Relaxed structures: Al3PAs2

In Al3PAs2, one P atom in 4 was replaced by S or Ge. All runs used one cell of 24 atoms, in which the atoms and the lattice relaxed.

S substituting for P in Al3PAs2 (P3m1), 1 in 4, spin-polarized, relaxed in r2SCAN:
{"group": "P3m1", "cell": {"a": 7.946, "c": 9.646}, "sites": [["Al", "1a", 0, 0, 0.0031], ["Al", "1b", "1/3", "2/3", 0.6622], ["Al", "1c", "2/3", "1/3", 0.3278], ["Al", "3d", 0.0013, 0.5007, 0.005], ["Al", "3d", 0.1731, 0.3462, 0.3283], ["Al", "3d", 0.3329, 0.1664, 0.6673], ["As", "1b", "1/3", "2/3", 0.9172], ["As", "1c", "2/3", "1/3", 0.5823], ["As", "3d", 0.1657, 0.3314, 0.5799], ["As", "3d", 0.3331, 0.1665, 0.9217], ["P", "3d", 0.5007, 0.0013, 0.2499], ["S", "1a", 0, 0, 0.2512]]}

Ge substituting for P in Al3PAs2 (P3m1), 1 in 4, spin-polarized, relaxed in r2SCAN:
{"group": "P3m1", "cell": {"a": 7.982, "c": 9.738}, "sites": [["Al", "1a", 0, 0, 0.999], ["Al", "1b", "1/3", "2/3", 0.6708], ["Al", "1c", "2/3", "1/3", 0.3262], ["Al", "3d", 0.1695, 0.3391, 0.3275], ["Al", "3d", 0.3341, 0.1671, 0.6646], ["Al", "3d", 0.5001, 0.0002, 0.0068], ["As", "1b", "1/3", "2/3", 0.9227], ["As", "1c", "2/3", "1/3", 0.5785], ["As", "3d", 0.1676, 0.3352, 0.5823], ["As", "3d", 0.3352, 0.1676, 0.9177], ["Ge", "1a", 0, 0, 0.2526], ["P", "3d", 0.5001, 0.0002, 0.2511]]}
